Relaxed structures: Cu2In2S3Te

In Cu2In2S3Te, one Cu atom in 8 was replaced by Zn or Hg. All runs used one cell of 32 atoms, in which the atoms and the lattice relaxed.

Zn substituting for Cu in Cu2In2S3Te (C2), 1 in 8, relaxed in r2SCAN:
32
Lattice="2.5147 5.747 -5.1433 -2.5068 5.7377 5.1369 12.7963 0.0087 0.0141" pbc="T T T"
In 6.956 5.497 -4.447
S 11.411 4.211 -3.704
S 5.048 7.065 -3.712
Zn 3.21 5.703 -3.065
S 7.663 4.017 -2.557
S 14.044 6.934 -2.54
Cu 5.704 2.865 -2.121
Cu 12.082 5.733 -2.114
Cu 5.682 8.619 -2.104
S 3.912 4.184 -1.395
S 10.301 7.066 -1.429
In 1.984 2.625 -0.71
In 8.422 5.516 -0.688
In 2.087 8.377 -0.64
Te 12.761 10.114 -0.065
Te 6.406 1.567 0.017
Te 0.003 4.42 0.005
Te 6.421 7.306 0.005
In 10.761 2.656 0.656
In 4.417 5.544 0.735
In 10.725 8.35 0.709
S 8.896 4.194 1.426
S 2.507 7.05 1.465
Cu 7.117 2.876 2.148
Cu 0.719 5.729 2.135
Cu 7.128 8.616 2.135
S 5.136 4.01 2.577
S 11.54 6.878 2.566
Cu 9.555 5.775 2.972
S 1.392 4.203 3.721
S 7.773 7.053 3.703
In 5.897 5.507 4.453

Zn substituting for Cu in Cu2In2S3Te (C2), 1 in 8, relaxed in PBEsol:
32
Lattice="2.4847 5.697 -5.1166 -2.4765 5.6872 5.1096 12.6627 0.0091 0.0238" pbc="T T T"
In 6.887 5.443 -4.425
S 11.277 4.176 -3.655
S 4.997 7.016 -3.674
Zn 3.173 5.649 -3.046
S 7.576 3.956 -2.536
S 13.884 6.861 -2.512
Cu 5.636 2.837 -2.102
Cu 11.953 5.685 -2.104
Cu 5.621 8.54 -2.094
S 3.874 4.137 -1.393
S 10.199 7.007 -1.44
In 1.94 2.602 -0.699
In 8.332 5.461 -0.679
In 2.064 8.3 -0.627
Te 12.623 10.053 -0.067
Te 6.344 1.583 0.024
Te 12.658 4.436 0.03
Te 6.357 7.272 0.01
In 10.661 2.625 0.655
In 4.378 5.491 0.734
In 10.616 8.271 0.71
S 8.801 4.154 1.444
S 2.478 6.987 1.489
Cu 7.048 2.853 2.147
Cu 0.72 5.678 2.131
Cu 7.053 8.544 2.135
S 5.086 3.95 2.568
S 11.428 6.796 2.564
Cu 9.46 5.722 2.952
S 1.392 4.169 3.679
S 7.703 6.994 3.663
In 5.837 5.452 4.437

Zn substituting for Cu in Cu2In2S3Te (C2), 1 in 8, relaxed in HSE06:
32
Lattice="2.5259 5.7575 -5.1619 -2.524 5.7568 5.1621 12.8778 0.0021 0.0186" pbc="T T T"
In 6.999 5.509 -4.453
S 5.083 7.062 -3.759
Zn 3.23 5.711 -3.069
S 7.712 4.056 -2.559
S 1.27 6.965 -2.566
Cu 5.737 2.861 -2.117
Cu 12.154 5.723 -2.123
Cu 5.705 8.629 -2.097
S 3.906 4.199 -1.359
S 10.343 7.071 -1.389
S 3.904 9.966 -1.366
In 1.965 2.644 -0.705
In 8.466 5.531 -0.683
In 2.078 8.397 -0.635
Te 6.44 1.548 0.022
Te 12.868 4.432 0.03
Te 6.458 7.297 0.01
Te 12.846 10.124 -0.045
In 10.844 2.656 0.661
In 4.452 5.563 0.741
In 10.805 8.374 0.711
S 8.981 4.195 1.394
S 2.549 7.058 1.438
S 8.977 9.962 1.389
Cu 7.171 8.625 2.143
Cu 7.167 2.875 2.151
Cu 0.725 5.734 2.15
S 5.166 4.055 2.589
S 11.617 6.935 2.581
Cu 9.622 5.78 2.998
S 7.801 7.058 3.766
In 5.916 5.532 4.471

Hg substituting for Cu in Cu2In2S3Te (C2), 1 in 8, relaxed in r2SCAN:
32
Lattice="2.5315 5.7918 -5.178 -2.5219 5.7373 5.1218 12.9033 0.0106 0.0268" pbc="T T T"
In 7.075 5.57 -4.519
S 5.242 7.213 -3.8
Hg 3.175 5.728 -3.051
S 7.708 4.063 -2.606
S 13.866 7.054 -2.623
Cu 5.819 2.816 -2.095
Cu 12.059 5.739 -2.125
Cu 5.768 8.757 -2.145
S 10.312 7.089 -1.404
S 4.024 4.054 -1.239
In 1.992 2.646 -0.698
In 8.391 5.579 -0.718
In 2.205 8.289 -0.738
Te 12.898 10.054 -0.229
Te 12.907 4.462 -0.002
Te 6.366 7.333 -0.043
Te 6.566 1.558 0.051
In 10.812 2.734 0.603
In 10.866 8.389 0.691
In 4.436 5.535 0.808
S 8.945 4.268 1.371
S 8.976 9.917 1.388
S 2.527 7.026 1.501
Cu 0.716 5.759 2.131
Cu 7.158 8.629 2.071
Cu 7.228 2.884 2.171
S -1.258 6.9 2.543
S 5.255 4.024 2.624
Cu 9.644 5.808 2.951
S 1.427 4.252 3.692
S 7.848 7.087 3.654
In 6.034 5.511 4.481

Hg substituting for Cu in Cu2In2S3Te (C2), 1 in 8, relaxed in PBEsol:
32
Lattice="2.4993 5.7364 -5.1415 -2.503 5.7032 5.1023 12.7666 -0.0042 0.0236" pbc="T T T"
In 6.991 5.506 -4.484
S 11.364 4.149 -3.676
S 5.164 7.142 -3.739
Hg 3.138 5.633 -3.067
S 7.623 3.987 -2.587
S 13.768 6.966 -2.569
Cu 5.749 2.785 -2.078
Cu 11.947 5.69 -2.104
Cu 5.694 8.67 -2.122
S 10.214 7.021 -1.42
S 3.989 4.02 -1.261
In 1.961 2.62 -0.685
In 8.302 5.512 -0.712
In 2.153 8.251 -0.68
Te 12.715 9.982 -0.257
Te 0.003 4.449 -0.02
Te 6.309 7.296 -0.031
Te 6.491 1.566 0.055
In 10.705 2.688 0.61
In 10.719 8.301 0.7
In 4.385 5.49 0.798
S 8.838 4.219 1.392
S 2.484 6.975 1.526
Cu 0.696 5.707 2.129
Cu 7.075 8.567 2.078
Cu 7.141 2.86 2.169
S -1.247 6.828 2.541
S 5.189 3.968 2.609
Cu 9.521 5.78 2.907
S 7.76 7.035 3.62
S 1.412 4.213 3.661
In 5.954 5.465 4.461

Hg substituting for Cu in Cu2In2S3Te (C2), 1 in 8, relaxed in HSE06:
32
Lattice="2.5587 5.8129 -5.2008 -2.554 5.771 5.1563 12.9704 0.0051 -0.0143" pbc="T T T"
In 7.118 5.587 -4.547
S 5.275 7.211 -3.856
Hg 3.241 5.746 -3.081
S 7.76 4.104 -2.639
S 14.036 7.105 -2.628
Cu 12.167 5.764 -2.155
Cu 5.847 2.827 -2.14
Cu 5.788 8.761 -2.137
S 10.359 7.106 -1.413
S 4.014 4.09 -1.241
In 2.005 2.659 -0.707
In 8.451 5.592 -0.749
In 2.135 8.407 -0.706
Te 12.914 10.104 -0.236
Te 6.571 1.536 0.011
Te 12.972 4.436 -0.04
Te 6.433 7.333 -0.042
In 10.879 2.741 0.611
In 10.896 8.414 0.661
In 4.476 5.568 0.777
S 9.004 4.271 1.316
S 9.047 9.978 1.334
S 2.555 7.065 1.413
Cu 7.236 2.893 2.139
Cu 0.719 5.763 2.118
Cu 7.201 8.667 2.073
S 5.25 4.08 2.619
S -1.27 6.97 2.555
Cu 9.677 5.844 2.938
S 7.858 7.116 3.723
S 1.38 4.237 3.763
In 6.024 5.551 4.48
